Relaxed structures: WO3

In WO3, a fraction x of the O atoms was replaced by S. Every composition used one cell of 8 atoms with 6 of these sites, and the atoms and the lattice relaxed.

WSO2 (P4/mmm), relaxed in LDA (SIESTA):
{"group": "P4/mmm", "cell": {"a": 3.759, "c": 4.683}, "sites": [["O", "2f", 0, 0.5, 0], ["S", "1b", 0, 0, 0.5], ["W", "1a", 0, 0, 0]]}

WS2O (P4/mmm), relaxed in LDA (SIESTA):
{"group": "P4/mmm", "cell": {"a": 4.626, "c": 3.75}, "sites": [["O", "1b", 0, 0, 0.5], ["S", "2f", 0, 0.5, 0], ["W", "1a", 0, 0, 0]]}

W2S5O (I4/mmm), unstable to distortion according to a learned potential, relaxed in LDA (SIESTA):
{"group": "I4/mmm", "cell": {"a": 6.525, "c": 8.305}, "sites": [["O", "2a", 0, 0, 0], ["S", "2b", 0, 0, 0.5], ["S", "8f", 0.25, 0.25, 0.25], ["W", "4e", 0, 0, 0.2288]]}
